FeVO3F (Cmc21)

The starting structure is that of V2O3F (Cmcm), with the V on one of its sites replaced by Fe.

Method
VASP relaxed the atoms and the lattice in PBE+U, with PBE PAW potentials (O, F, V_pv, Fe_pv), a 520 eV cutoff, Gaussian smearing of 0.05 eV, U = 3.25 eV on V d, U = 5.3 eV on Fe d and 4×4×3 k-points along the computed cell's own vectors. r2SCAN was run once at that geometry, with no U, from the same starting spins. The spins are collinear and spin–orbit coupling is left out, so no moment has an orbital part. An atom's moment is the part within a sphere round it, so the atoms' moments needn't add up to the cell's. In a test, such moments on V to Ni lay typically 0.2 to 0.4 μB from measured ordered moments. In a test, a search of spin orders like the one below ended with antiparallel spins for three in four known antiferromagnets, and with parallel ones for seven in eight ferromagnets.

Computing times, on virtual CPUs of a shared server
Method | k-points | Work | Runs | Total CPU time
PBE+U (VASP) | 4×4×3 | 1 cell of 24 atoms, relaxed | 9 | 5.3 h
r2SCAN (VASP) | 4×4×3 | 1 cell of 24 atoms, fixed geometry | 1 | 1.9 h
A total includes any relaxation, mostly from another method's geometry, and further runs for band edges, spin states, other properties or references, whose cells and meshes can differ.

The relaxed crystal lies within 0.1 Å of the higher symmetry Cmcm. In a test of crystals so near a higher symmetry, about one in twenty had stopped over 1 meV per atom short of its minimum. The PBE+U formation energy is against the pure elements, each relaxed by the same method but with no U on V or Fe. It includes the fitted corrections of Wang et al. (2021) that the Materials Project uses: −0.687 eV for each O, −0.462 eV for each F, −1.700 eV for each V and −2.256 eV for each Fe. In a test on known compounds, such values lay typically 0.05 eV per atom from measured enthalpies, and over 0.18 in one case of ten. It doesn't show whether the crystal is stable against other compounds.

Structure
The crystal is orthorhombic (Cmc21). Its 24-atom cell in extended XYZ format, in Å:
24
Lattice="0 0 -6.038 -6.3011 0 0 0 7.0341 0" pbc="T T T"
O -3.151 2.251 -1.508
O -4.436 0.003 -0.008
O -4.436 7.031 -3.027
O -1.865 0.003 -0.008
O -1.865 7.031 -3.027
O -3.151 4.783 -4.527
O 0 5.768 -1.508
O -1.286 3.52 -0.008
O -1.286 3.514 -3.027
O -5.015 3.52 -0.008
O -5.015 3.514 -3.027
O 0 1.266 -4.527
F -3.151 2.181 -4.523
F -3.151 4.853 -1.504
F 0 5.698 -4.523
F 0 1.336 -1.504
V 0 0.019 -6.016
V 0 7.015 -2.997
V -3.151 3.536 -6.016
V -3.151 3.498 -2.997
Fe -3.151 6.705 -4.542
Fe -3.151 0.329 -1.523
Fe 0 3.188 -4.542
Fe 0 3.846 -1.523

Spin moments in μB, in the same order of atoms:
PBE+U: −0.12 −0.04 0.04 −0.04 0.04 0.12 0.12 0.04 −0.04 0.04 −0.04 −0.12 0.01 −0.01 −0.01 0.01 1.03 −1.03 −1.03 1.03 4.27 −4.27 −4.27 4.27
r2SCAN: −0.16 −0.05 0.05 −0.05 0.05 0.16 0.16 0.05 −0.05 0.05 −0.05 −0.16 0.02 −0.02 −0.02 0.02 1.02 −1.02 −1.02 1.02 4.04 −4.04 −4.04 4.04

Results
Property | Method and value
Net spin moment of the 24-atom cell | PBE+U gives 0.00 μB, r2SCAN gives 0.00 μB
Formation energy | PBE+U gives −2.257 eV/atom
Volume | PBE+U gives 11.15 Å³ per atom

In PBE+U the state given has antiparallel spins that cancel, and a gap at the computed k-points. Its spins started with sizes of 3 μB on V and 5 μB on Fe. The cell was doubled to hold this order. The crystal was first relaxed from a start with parallel spins, and two other patterns of signs were then tried at that geometry. The lower lay 8 meV per atom of Fe or V below the first state, so it was relaxed in its turn and is the one given. The first had parallel spins, with a net moment of 24.00 μB for this cell. So small a difference leaves the true order open. The relaxation kept the symmetry of the atoms and their starting spins. Any distortions of under 0.02 Å were then averaged out. The crystal started in the space group Cmcm and ended in Cmc21. That change may belong to this one state at 0 K, and need not be seen in a sample.